Relaxed structures from a DFT study of interstitial B in ZrO2 (Pca21)

They can include metastable forms and reference structures, such as a clean host or a free molecule. Learned potentials proposed many of the starting structures, and made any amorphous part.

A periodic cell (BO64Zr32, charge -1), relaxed in DD-RSH-CAM:
97
Lattice="10.5722 0 0 5.2861 -10.1442 0 5.2861 0 -10.1948" pbc="T T T"
Zr 18.697 -6.283 -10.162
Zr 16.021 -3.885 -10.173
Zr 10.822 -9.042 -10.133
Zr 15.976 -8.872 -10.101
Zr 13.341 -1.18 -10.148
Zr 7.994 -1.121 -10.11
Zr 13.504 -6.368 -10.006
O 19.914 -9.978 -8.889
O 17.331 -5.267 -8.903
O 12.018 -5.234 -8.918
O 9.405 -4.925 -8.908
O 14.682 -4.901 -8.877
O 12.022 -0.133 -8.919
O 14.698 -10.1 -8.848
O 6.541 -0.441 -8.796
O 11.34 -7.932 -8.438
O 8.66 -7.291 -8.372
O 11.309 -2.86 -8.429
O 8.641 -2.267 -8.395
O 13.915 -2.233 -8.384
O 16.541 -7.93 -8.313
O 5.953 -2.967 -8.32
O 13.918 -7.087 -8.041
Zr 13.081 -8.959 -7.787
Zr 18.352 -8.972 -7.622
Zr 10.423 -6.259 -7.641
Zr 15.73 -6.22 -7.553
Zr 7.755 -3.885 -7.628
Zr 13.053 -3.928 -7.64
Zr 5.081 -1.234 -7.589
Zr 10.426 -1.244 -7.604
O 14.406 -9.968 -6.37
O 11.766 -5.231 -6.365
O 9.137 -4.919 -6.364
O 11.759 -0.17 -6.399
O 9.106 -10.008 -6.324
O 6.513 -5.241 -6.317
O 14.43 -4.862 -6.31
O 6.477 -0.148 -6.335
O 9.858 -7.305 -5.878
O 12.464 -2.85 -5.878
O 7.22 -7.954 -5.823
O 12.484 -7.926 -5.819
O 7.193 -2.847 -5.849
O 4.558 -2.229 -5.77
O 9.833 -2.224 -5.839
O 15.185 -7.235 -5.735
Zr 15.977 -8.983 -5.132
Zr 10.773 -8.94 -5.077
Zr 8.11 -6.271 -5.091
Zr 13.393 -6.295 -5.077
Zr 5.456 -3.91 -5.056
Zr 10.734 -3.891 -5.077
Zr 8.067 -1.167 -5.101
Zr 13.375 -1.238 -5.085
O 11.986 -0.188 -3.901
O 14.655 -9.991 -3.818
O 6.774 -5.241 -3.799
O 12.043 -5.218 -3.817
O 9.398 -4.918 -3.813
O 14.694 -4.919 -3.765
O 6.741 -0.167 -3.794
O 9.371 -9.988 -3.726
O 6.001 -7.936 -3.351
O 11.299 -7.908 -3.293
O 8.684 -7.306 -3.35
O 13.918 -7.289 -3.257
O 6.013 -2.862 -3.306
O 11.288 -2.857 -3.306
O 3.351 -2.219 -3.293
O 8.626 -2.245 -3.312
Zr 7.699 -8.953 -2.749
Zr 5.164 -1.265 -2.553
Zr 13.017 -8.946 -2.492
Zr 5.124 -6.281 -2.497
Zr 10.434 -6.231 -2.526
Zr 7.778 -3.921 -2.491
Zr 13.043 -3.874 -2.501
Zr 10.339 -1.224 -2.536
O 1.151 -0.192 -1.35
O 14.321 -10.049 -1.273
O 6.41 -5.164 -1.283
O 11.785 -5.203 -1.278
O 6.318 -0.086 -1.272
O 3.82 -4.899 -1.236
O 9.121 -4.89 -1.247
O 8.886 -9.565 -1.028
O 7.187 -7.86 -0.967
O 7.136 -2.789 -0.787
O 4.492 -2.123 -0.784
O 12.498 -7.932 -0.703
O 4.579 -7.323 -0.738
O 10.002 -7.116 -0.706
O 1.872 -2.835 -0.732
O 9.809 -2.236 -0.736
B 8.014 -8.723 -0.118
Zr 5.422 -3.856 -0.004

A periodic cell (BO64Zr32, charge +2, atomic moments summing to 0.7 μB), relaxed in r2SCAN:
97
Lattice="10.5722 0 0 5.2861 -10.1442 0 5.2861 0 -10.1948" pbc="T T T"
Zr 18.681 -6.246 -10.187
Zr 16.055 -3.867 -10.193
O 14.635 -4.936 -8.961
O 14.656 -9.943 -8.885
O 19.947 -9.92 -8.918
O 12.058 -5.504 -8.878
O 17.298 -5.246 -8.898
O 9.351 -4.853 -8.896
O 6.702 -0.172 -8.914
O 12.001 -0.198 -8.915
O 16.493 -7.943 -8.366
O 11.373 -7.842 -8.429
O 8.62 -7.28 -8.369
O 11.297 -2.974 -8.38
O 13.925 -2.173 -8.368
O 13.665 -7.217 -8.309
B 12.323 -6.799 -8.297
O 5.992 -2.88 -8.349
O 8.648 -2.153 -8.349
Zr 5.106 -1.176 -7.661
Zr 13.112 -9.182 -7.56
Zr 18.322 -8.962 -7.641
Zr 15.738 -6.208 -7.625
Zr 7.763 -3.855 -7.638
Zr 13.077 -3.835 -7.594
Zr 10.458 -1.228 -7.639
Zr 10.226 -6.199 -7.471
O 9.165 -9.924 -6.369
O 6.473 -5.242 -6.354
O 14.426 -4.888 -6.375
O 6.53 -0.219 -6.369
O 11.795 -0.168 -6.362
O 14.471 -10.02 -6.333
O 11.777 -5.17 -6.312
O 9.079 -4.849 -6.299
O 15.118 -7.283 -5.873
O 12.501 -7.98 -5.844
O 7.214 -7.929 -5.825
O 7.223 -2.883 -5.79
O 12.523 -2.818 -5.844
O 4.576 -2.167 -5.833
O 9.88 -2.199 -5.829
O 9.829 -7.247 -5.718
Zr 10.759 -8.966 -5.082
Zr 16.033 -8.94 -5.087
Zr 13.371 -6.262 -5.103
Zr 5.433 -3.854 -5.087
Zr 10.743 -3.858 -5.056
Zr 13.39 -1.141 -5.087
Zr 8.045 -6.248 -5.021
Zr 8.111 -1.223 -5.049
O 9.364 -9.917 -3.804
O 14.66 -9.946 -3.807
O 6.695 -5.221 -3.803
O 12.024 -5.245 -3.799
O 9.367 -4.872 -3.817
O 14.642 -4.875 -3.822
O 6.72 -0.175 -3.819
O 12.013 -0.163 -3.81
O 6.028 -7.921 -3.292
O 11.309 -7.942 -3.284
O 13.948 -7.257 -3.293
O 11.318 -2.865 -3.255
O 6.015 -2.847 -3.268
O 3.381 -2.167 -3.272
O 8.676 -2.172 -3.252
O 8.632 -7.189 -3.161
Zr 13.079 -8.948 -2.553
Zr 5.127 -6.244 -2.554
Zr 10.486 -6.221 -2.587
Zr 7.769 -3.849 -2.569
Zr 5.139 -1.151 -2.554
Zr 7.789 -8.94 -2.538
Zr 13.087 -3.869 -2.543
Zr 10.449 -1.164 -2.546
O 14.467 -9.94 -1.277
O 11.833 -5.252 -1.256
O 6.552 -5.241 -1.27
O 3.897 -4.872 -1.264
O 9.239 -4.796 -1.335
O 1.255 -0.172 -1.271
O 6.542 -0.194 -1.272
O 9.18 -9.941 -1.249
O 12.522 -7.955 -0.715
O 7.233 -7.931 -0.722
O 4.586 -7.256 -0.741
O 9.908 -7.238 -0.719
O 1.966 -2.869 -0.705
O 7.243 -2.893 -0.701
O 4.597 -2.185 -0.717
O 9.901 -2.15 -0.694
Zr 8.213 -6.194 -0.239
Zr 5.448 -8.966 -0.06
Zr 10.771 -8.971 -0.006
Zr 5.431 -3.863 -0.028
Zr 2.822 -1.17 0
Zr 8.118 -1.174 -0.018

A periodic cell (BO64Zr32, charge +2, atomic moments summing to 0.7 μB), relaxed in r2SCAN:
97
Lattice="10.5722 0 0 5.2861 -10.1442 0 5.2861 0 -10.1948" pbc="T T T"
Zr 16.037 -8.972 -10.186
Zr 10.75 -3.904 -10.193
Zr 8.127 -1.204 -10.188
O 6.705 -0.135 -8.962
O 14.657 -9.97 -8.897
O 19.986 -9.714 -8.875
O 12.013 -5.274 -8.886
O 17.304 -5.296 -8.917
O 9.343 -4.903 -8.912
O 14.644 -4.875 -8.915
O 11.996 -0.22 -8.897
O 16.549 -7.936 -8.37
O 8.728 -7.374 -8.429
O 13.851 -7.274 -8.367
O 5.996 -2.9 -8.371
O 11.292 -2.918 -8.35
O 13.941 -2.098 -8.38
B 9.679 -8.417 -8.298
O 11.021 -7.998 -8.31
O 8.638 -2.193 -8.349
Zr 7.749 -3.892 -7.658
Zr 13.095 -9.01 -7.625
Zr 15.68 -6.254 -7.641
Zr 10.472 -6.032 -7.557
Zr 13.098 -3.847 -7.638
Zr 5.154 -1.237 -7.593
Zr 10.407 -1.215 -7.636
Zr 18.151 -9.019 -7.47
O 14.402 -9.974 -6.354
O 6.523 -5.292 -6.37
O 9.171 -4.855 -6.37
O 14.438 -4.905 -6.363
O 6.497 -0.183 -6.374
O 9.135 -10.045 -6.311
O 11.829 -5.197 -6.332
O 11.725 -0.224 -6.297
O 12.474 -7.933 -5.873
O 15.143 -7.287 -5.827
O 9.858 -7.237 -5.845
O 7.219 -2.904 -5.83
O 12.523 -2.872 -5.827
O 4.593 -2.253 -5.846
O 9.868 -2.191 -5.79
O 7.187 -7.967 -5.716
Zr 10.729 -8.955 -5.101
Zr 13.391 -6.276 -5.085
Zr 8.116 -6.247 -5.08
Zr 5.46 -3.932 -5.088
Zr 10.753 -3.854 -5.053
Zr 8.078 -1.218 -5.09
Zr 13.387 -1.214 -5.054
Zr 15.974 -8.969 -5.025
O 9.382 -9.971 -3.799
O 14.625 -9.995 -3.803
O 6.719 -5.3 -3.804
O 12.018 -5.269 -3.808
O 9.364 -4.897 -3.818
O 14.656 -4.908 -3.809
O 6.715 -0.199 -3.823
O 12.011 -0.2 -3.816
O 11.306 -7.959 -3.293
O 8.669 -7.275 -3.284
O 13.959 -7.297 -3.293
O 6.023 -2.904 -3.272
O 11.318 -2.9 -3.254
O 3.389 -2.21 -3.252
O 8.659 -2.227 -3.27
O 5.99 -8.028 -3.162
Zr 7.846 -8.994 -2.588
Zr 13.055 -8.972 -2.554
Zr 10.439 -6.265 -2.552
Zr 7.78 -3.922 -2.556
Zr 10.41 -1.222 -2.57
Zr 5.145 -6.275 -2.538
Zr 13.091 -3.912 -2.544
Zr 5.159 -1.2 -2.545
O 9.189 -9.966 -1.254
O 14.482 -9.974 -1.269
O 11.824 -5.276 -1.276
O 3.897 -4.901 -1.27
O 9.183 -4.878 -1.272
O 1.31 -0.276 -1.336
O 6.54 -0.2 -1.265
O 6.536 -5.275 -1.249
O 7.264 -7.979 -0.719
O 12.514 -7.96 -0.739
O 4.59 -7.286 -0.722
O 9.879 -7.262 -0.717
O 1.971 -2.92 -0.692
O 7.237 -2.887 -0.718
O 4.609 -2.204 -0.707
O 9.887 -2.18 -0.704
Zr 5.569 -9.023 -0.238
Zr 13.375 -6.25 -0.062
Zr 8.128 -6.245 -0.007
Zr 10.759 -3.9 -0.018
Zr 8.074 -1.209 -0.031
